Relaxed structures: YGe2

Superlattices of YGe2 and YGa2 were built with (010) interfaces. Each has n planes of Ge and then n of Ga, and n was varied. Each stands free: its atoms and lattice relaxed, so the two kinds of layer share one in-plane lattice. The two pure crystals are given unstrained, in the same structure.

YGaGe (P2/m), 1 + 1 superlattice, relaxed in PBEsol (GPAW):
{"group": "P2/m", "cell": {"a": 6.179, "b": 4.03, "c": 10.601, "beta": 104.39}, "sites": [["Ga", "2m", 0.1366, 0, 0.4356], ["Ga", "2m", 0.3525, 0, 0.8891], ["Ge", "2n", 0.155, 0.5, 0.9461], ["Ge", "2n", 0.342, 0.5, 0.3912], ["Y", "2m", 0.2077, 0, 0.1706], ["Y", "2n", 0.2156, 0.5, 0.6736]]}

YGaGe (P2/c), 2 + 2 superlattice, relaxed in PBEsol (GPAW):
{"group": "P2/c", "cell": {"a": 6.17, "b": 8.087, "c": 10.586, "beta": 104.77}, "sites": [["Ga", "4g", 0.1371, 0.378, 0.6878], ["Ga", "4g", 0.3512, 0.3812, 0.1363], ["Ge", "4g", 0.1619, 0.1275, 0.1981], ["Ge", "4g", 0.3421, 0.1296, 0.6424], ["Y", "4g", 0.208, 0.3666, 0.4213], ["Y", "4g", 0.2138, 0.1177, 0.9228]]}

YGa2 (C2/m), relaxed in r2SCAN (VASP):
{"group": "C2/m", "cell": {"a": 10.832, "b": 4.232, "c": 6.015, "beta": 111.21}, "sites": [["Ga", "4i", 0.0316, 0.5, 0.8178], ["Ga", "4i", 0.1088, 0, 0.6759], ["Y", "4i", 0.1826, 0, 0.2209]]}

YGa2 (C2/m), relaxed in PBEsol (GPAW):
{"group": "C2/m", "cell": {"a": 10.799, "b": 4.239, "c": 5.914, "beta": 114.09}, "sites": [["Ga", "4i", 0.0198, 0.5, 0.7941], ["Ga", "4i", 0.1159, 0, 0.6829], ["Y", "4i", 0.1847, 0, 0.2235]]}
